Crystal record: SnSi3Se8 (P-4)

This crystal was built from SnGe3Se8 (P-4; itself made from GeSe2 by substitution) by replacing Ge by Si.

The geometry is from PBEsol (VASP, 500 eV cutoff) under symmetry constraints. Single-point runs followed with GLLB-SC (GPAW). Values from the machine-learned potential PET-MAD-S 1.6 follow a separate relaxation.

Computing times, on virtual CPUs of a shared server
Method | k-points | One run
PBEsol (VASP) | 5×5×3 | not given
GLLB-SC (GPAW) | 5×5×3 | 1.8 min on 2 CPUs
PET-MAD-S 1.6 | n/a | under 1 s on 1 CPU
One run is the wall time to compute the 12-atom cell from scratch, at fixed geometry with those k-points, plus any analysis of its bands, orbitals and charges, which differs between methods.

data_SnSi3Se8
_symmetry_space_group_name_H-M 'P-4'
_symmetry_Int_Tables_number 81
_cell_length_a 5.832
_cell_length_b 5.832
_cell_length_c 9.472
_cell_angle_alpha 90
_cell_angle_beta 90
_cell_angle_gamma 90
loop_
_atom_site_label
_atom_site_fract_x
_atom_site_fract_y
_atom_site_fract_z
Si1 0.5 0 0.2372
Si2 0 0 0
Se1 0.2243 0.2485 0.6416
Se2 0.2529 0.2366 0.1163
Sn1 0.5 0.5 0.5

Si has 4 Se at 2.28 to 2.30 Å; Sn has 4 Se at 2.56 Å.

At 0 K, PET-MAD-S 1.6 finds no imaginary vibration in a supercell of 48 atoms.

Band gap (eV): PBEsol gives 1.58, GLLB-SC gives 2.83
Formation energy (eV/atom): PBEsol gives −0.373, PET-MAD-S 1.6 gives −0.484
Volume per atom (Å³): PBEsol gives 26.85, PET-MAD-S 1.6 gives 27.57
Bulk modulus (GPa): PET-MAD-S 1.6 gives 23
Harmonic-mean electron mass (m_e): PBEsol gives 0.411, GLLB-SC gives 0.483

In PBEsol the gap is direct; the valence edge is mainly Se p; the conduction edge is mainly Se p and Sn s.